Relaxed structures: ZrPtIn

In ZrPtIn, every Zr atom was replaced by Ti, Nb or Hf. Each began in the structure of ZrPtIn, and the atoms and the lattice relaxed within its symmetry.

ZrPtIn (P-62m), unstable to distortion according to a learned potential, relaxed in PBEsol (VASP):
{"group": "P-62m", "cell": {"a": 7.425, "c": 3.605}, "sites": [["In", "3g", 0, 0.2694, 0.5], ["Pt", "1a", 0, 0, 0], ["Pt", "2d", "1/3", "2/3", 0.5], ["Zr", "3f", 0, 0.6035, 0]]}

TiPtIn (P-62m), spin-polarized, unstable to distortion according to a learned potential, relaxed in PBEsol (VASP):
{"group": "P-62m", "cell": {"a": 7.474, "c": 3.22}, "sites": [["In", "3g", 0, 0.2846, 0.5], ["Pt", "1a", 0, 0, 0], ["Pt", "2d", "1/3", "2/3", 0.5], ["Ti", "3f", 0, 0.6148, 0]]}

NbPtIn (P-62m), held on the lattice of ZrPtIn, relaxed in PBEsol (VASP):
{"group": "P-62m", "cell": {"a": 7.425, "c": 3.605}, "sites": [["In", "3g", 0, 0.2748, 0.5], ["Nb", "3f", 0, 0.6112, 0], ["Pt", "1a", 0, 0, 0], ["Pt", "2d", "1/3", "2/3", 0.5]]}
